Relaxed structures: Al2AsSb

In Al2AsSb, a fraction x of the As atoms was replaced by P. Every composition used one cell of 16 atoms with 4 of these sites, and the atoms and the lattice relaxed.

Al2AsSb (Fdd2), relaxed in HSE06 (VASP):
{"group": "Fdd2", "cell": {"a": 8.38, "b": 8.381, "c": 11.803}, "sites": [["Al", "16b", 0.013, 0.263, 0.125], ["As", "8a", 0, 0, 0.75], ["Sb", "8a", 0, 0, 0.25]]}

Al2AsSb (Fdd2), relaxed in PBEsol (VASP):
{"group": "Fdd2", "cell": {"a": 8.384, "b": 8.391, "c": 11.793}, "sites": [["Al", "16b", 0.0132, 0.2632, 0.125], ["As", "8a", 0, 0, 0.75], ["Sb", "8a", 0, 0, 0.25]]}

Al2AsSb (Fdd2), relaxed in r2SCAN (VASP):
{"group": "Fdd2", "cell": {"a": 8.391, "b": 8.396, "c": 11.811}, "sites": [["Al", "16b", 0.0133, 0.2633, 0.125], ["As", "8a", 0, 0, 0.75], ["Sb", "8a", 0, 0, 0.25]]}

Al8As3PSb4 (C2), relaxed in HSE06 (VASP):
{"group": "C2", "cell": {"a": 8.343, "b": 11.739, "c": 8.344, "beta": 90.0}, "sites": [["Al", "4c", 0.0127, 0.8774, 0.2307], ["Al", "4c", 0.0133, 0.3748, 0.7372], ["Al", "4c", 0.2315, 0.1218, 0.9877], ["Al", "4c", 0.2364, 0.626, 0.4863], ["As", "2b", 0, 0.5001, 0.5], ["As", "4c", 0.2495, 0.75, 0.2473], ["P", "2a", 0, 0.9999, 0], ["Sb", "2a", 0, 0.5003, 0], ["Sb", "2b", 0, 0.9998, 0.5], ["Sb", "4c", 0.2498, 0.75, 0.7514]]}

Al8As3PSb4 (C2), relaxed in PBEsol (VASP):
{"group": "C2", "cell": {"a": 8.346, "b": 11.727, "c": 8.352, "beta": 90.0}, "sites": [["Al", "4c", 0.0129, 0.8775, 0.2303], ["Al", "4c", 0.0135, 0.3749, 0.7371], ["Al", "4c", 0.231, 0.1217, 0.9876], ["Al", "4c", 0.2362, 0.6261, 0.4861], ["As", "2b", 0, 0.5, 0.5], ["As", "4c", 0.2494, 0.7499, 0.247], ["P", "2a", 0, 0.9999, 0], ["Sb", "2a", 0, 0.5004, 0], ["Sb", "2b", 0, 0.9997, 0.5], ["Sb", "4c", 0.2498, 0.75, 0.7514]]}

Al4AsPSb2 (C2), relaxed in HSE06 (VASP):
{"group": "C2", "cell": {"a": 8.305, "b": 11.675, "c": 5.873, "beta": 135.0}, "sites": [["Al", "4c", 0.2179, 0.3728, 0.9618], ["Al", "4c", 0.2439, 0.1272, 0.5259], ["As", "2a", 0, 0.5, 0], ["P", "2b", 0, 0.25, 0.5], ["Sb", "2a", 0, 0, 0], ["Sb", "2b", 0, 0.75, 0.5]]}

Al4AsPSb2 (C2), relaxed in PBEsol (VASP):
{"group": "C2", "cell": {"a": 8.308, "b": 11.662, "c": 5.877, "beta": 134.98}, "sites": [["Al", "4c", 0.2173, 0.3727, 0.9609], ["Al", "4c", 0.2436, 0.1273, 0.5263], ["As", "2a", 0, 0.5, 0], ["P", "2b", 0, 0.25, 0.5], ["Sb", "2a", 0, 0, 0], ["Sb", "2b", 0, 0.75, 0.5]]}

Al4AsPSb2 (C2), relaxed in r2SCAN (VASP):
{"group": "C2", "cell": {"a": 8.317, "b": 11.684, "c": 5.882, "beta": 134.99}, "sites": [["Al", "4c", 0.2174, 0.3728, 0.4736], ["Al", "4c", 0.2439, 0.1272, 0.9613], ["As", "2a", 0, 0.5, 0], ["P", "2b", 0, 0.25, 0.5], ["Sb", "2a", 0, 0, 0], ["Sb", "2b", 0, 0.75, 0.5]]}

Al8AsP3Sb4 (C2), relaxed in PBEsol (VASP):
{"group": "C2", "cell": {"a": 8.27, "b": 11.595, "c": 8.276, "beta": 90.0}, "sites": [["Al", "4c", 0.0192, 0.1248, 0.7303], ["Al", "4c", 0.0199, 0.6275, 0.2371], ["Al", "4c", 0.2311, 0.876, 0.4815], ["Al", "4c", 0.2362, 0.3716, 0.9794], ["As", "2a", 0, 0.5, 0], ["P", "2b", 0, 0.0001, 0.5], ["P", "4c", 0.2494, 0.2501, 0.7468], ["Sb", "2a", 0, 0.0003, 0], ["Sb", "2b", 0, 0.4996, 0.5], ["Sb", "4c", 0.2498, 0.25, 0.2511]]}
